Relaxed structures: TaAl2

In TaAl2, every Ta atom was replaced by Si, Nb or Sn. Each began in the structure of TaAl2, and the atoms and the lattice relaxed within its symmetry.

SiAl2 (P6222), unstable to distortion according to a learned potential, relaxed in PBEsol:
{"group": "P6_222", "cell": {"a": 4.752, "c": 7.165}, "sites": [["Al", "6j", 0.1692, 0.3385, 0.5], ["Si", "3d", 0, 0.5, "1/6"]]}

NbAl2 (P6222), unstable to distortion according to a learned potential, relaxed in PBEsol:
{"group": "P6_222", "cell": {"a": 4.978, "c": 6.961}, "sites": [["Al", "6j", 0.1734, 0.3467, 0.5], ["Nb", "3d", 0, 0.5, "1/6"]]}
